Relaxed structures: TiNb2

In TiNb2, a fraction x of the Ti atoms was replaced by Zr. Every composition used one cell of 9 atoms with 3 of these sites, and the atoms and the lattice relaxed.

TiNb2 (started in I4/mmm), relaxed in vdW-DF3-opt2 (Quantum ESPRESSO):
{"group": "Fmmm", "cell": {"a": 4.641, "b": 4.647, "c": 9.652}, "sites": [["Nb", "8i", 0, 0, 0.3294], ["Ti", "4a", 0, 0, 0]]}

TiNb2 (started in I4/mmm), relaxed in r2SCAN+D3(BJ)-ATM (our DFT code):
{"group": "Fmmm", "cell": {"a": 4.659, "b": 4.66, "c": 9.668}, "sites": [["Nb", "8i", 0, 0, 0.3284], ["Ti", "4a", 0, 0, 0]]}

ZrTi2Nb6 (Fmmm), relaxed in PBEsol (our DFT code) (doubtful: it relaxed to a cell whose proportions differ from the given one's by over 8%):
{"group": "Fmmm", "cell": {"a": 4.647, "b": 9.81, "c": 14.021}, "sites": [["Nb", "8h", 0, 0.1746, 0.5], ["Nb", "16m", 0, 0.1742, 0.1695], ["Ti", "8i", 0, 0, 0.3299], ["Zr", "4a", 0, 0, 0]]}

ZrTi2Nb6 (Fmmm), relaxed in vdW-DF3-opt2 (Quantum ESPRESSO):
{"group": "Fmmm", "cell": {"a": 4.67, "b": 9.853, "c": 14.095}, "sites": [["Nb", "8h", 0, 0.1746, 0.5], ["Nb", "16m", 0, 0.1741, 0.1696], ["Ti", "8i", 0, 0, 0.3298], ["Zr", "4a", 0, 0, 0]]}

ZrTi2Nb6 (Fmmm), relaxed in r2SCAN+D3(BJ)-ATM (our DFT code):
{"group": "Fmmm", "cell": {"a": 4.678, "b": 9.876, "c": 14.148}, "sites": [["Nb", "8h", 0, 0.1752, 0.5], ["Nb", "16m", 0, 0.1752, 0.1694], ["Ti", "8i", 0, 0, 0.3295], ["Zr", "4a", 0, 0, 0]]}

ZrTi2Nb6 (Fmmm), relaxed in HSE06 (our DFT code):
{"group": "Fmmm", "cell": {"a": 4.687, "b": 9.9, "c": 14.18}, "sites": [["Nb", "8h", 0, 0.1789, 0.5], ["Nb", "16m", 0, 0.177, 0.1697], ["Ti", "8i", 0, 0, 0.3283], ["Zr", "4a", 0, 0, 0]]}

ZrNb2 (Fmmm), relaxed in r2SCAN (our DFT code):
{"group": "Fmmm", "cell": {"a": 4.777, "b": 4.788, "c": 10.352}, "sites": [["Nb", "8i", 0, 0, 0.3176], ["Zr", "4a", 0, 0, 0]]}

ZrNb2 (Fmmm), relaxed in PBEsol (our DFT code) (doubtful: it relaxed to a cell whose proportions differ from the given one's by over 8%):
{"group": "Fmmm", "cell": {"a": 4.715, "b": 4.727, "c": 10.233}, "sites": [["Nb", "8i", 0, 0, 0.3195], ["Zr", "4a", 0, 0, 0]]}

ZrNb2 (Fmmm), relaxed in vdW-DF3-opt2 (Quantum ESPRESSO):
{"group": "Fmmm", "cell": {"a": 4.741, "b": 4.75, "c": 10.288}, "sites": [["Nb", "8i", 0, 0, 0.3194], ["Zr", "4a", 0, 0, 0]]}

ZrNb2 (Fmmm), relaxed in HSE06 (our DFT code):
{"group": "Fmmm", "cell": {"a": 4.783, "b": 4.787, "c": 10.303}, "sites": [["Nb", "8i", 0, 0, 0.3158], ["Zr", "4a", 0, 0, 0]]}
